Relaxed structures: Mn2SiTeO7

Biaxial strain was applied to Mn2SiTeO7 in the (001) plane. Positive strain is tensile. Indices refer to the conventional cell of the ordered crystal (Cm). The atoms and the rest of the lattice relaxed, so that the only stress is the imposed one.

Mn2SiTeO7 (Cm), -0.8% biaxial strain in the (001) plane, spin-polarized, relaxed in PBEsol (VASP):
{"group": "Cm", "cell": {"a": 6.269, "b": 8.076, "c": 5.091, "beta": 93.8}, "sites": [["Mn", "4b", 0.0456, 0.3117, 0.4849], ["O", "2a", 0.0434, 0.5, 0.1545], ["O", "2a", 0.4165, 0.5, 0.1473], ["O", "2a", 0.4736, 0, 0.6748], ["O", "4b", 0.2479, 0.181, 0.3037], ["O", "4b", 0.2767, 0.3246, 0.7434], ["Si", "2a", 0.2156, 0.5, 0.9085], ["Te", "2a", 0.2106, 0, 0.0507]]}

Mn2SiTeO7 (Cm), -1.6% biaxial strain in the (001) plane, spin-polarized, relaxed in PBEsol (VASP):
{"group": "Cm", "cell": {"a": 6.219, "b": 8.011, "c": 5.114, "beta": 93.99}, "sites": [["Mn", "4b", 0.4551, 0.1896, 0.5141], ["O", "2a", 0.0275, 0.5, 0.3248], ["O", "2a", 0.0841, 0, 0.8509], ["O", "2a", 0.4575, 0, 0.8468], ["O", "4b", 0.2215, 0.1764, 0.2559], ["O", "4b", 0.2519, 0.3181, 0.6975], ["Si", "2a", 0.2846, 0, 0.0914], ["Te", "2a", 0.2894, 0.5, 0.9511]]}

Mn2SiTeO7 (Cm), -2.4% biaxial strain in the (001) plane, spin-polarized, relaxed in PBEsol (VASP):
{"group": "Cm", "cell": {"a": 6.168, "b": 7.946, "c": 5.139, "beta": 94.17}, "sites": [["Mn", "4b", 0.4558, 0.1909, 0.513], ["O", "2a", 0.0286, 0.5, 0.3244], ["O", "2a", 0.0846, 0, 0.8493], ["O", "2a", 0.4582, 0, 0.8482], ["O", "4b", 0.2197, 0.1774, 0.2552], ["O", "4b", 0.2517, 0.3171, 0.6986], ["Si", "2a", 0.2848, 0, 0.0914], ["Te", "2a", 0.2894, 0.5, 0.9529]]}

Mn2SiTeO7 (Cm), -2.4% biaxial strain in the (001) plane, other dimensions held, spin-polarized, relaxed in PBEsol (VASP):
{"group": "Cm", "cell": {"a": 6.168, "b": 7.946, "c": 5.07, "beta": 93.6}, "sites": [["Mn", "4b", 0.0432, 0.3086, 0.4867], ["O", "2a", 0.0412, 0.5, 0.1543], ["O", "2a", 0.4154, 0.5, 0.1535], ["O", "2a", 0.4723, 0, 0.677], ["O", "4b", 0.2478, 0.1829, 0.3], ["O", "4b", 0.281, 0.3224, 0.744], ["Si", "2a", 0.2167, 0.5, 0.9095], ["Te", "2a", 0.2105, 0, 0.0443]]}
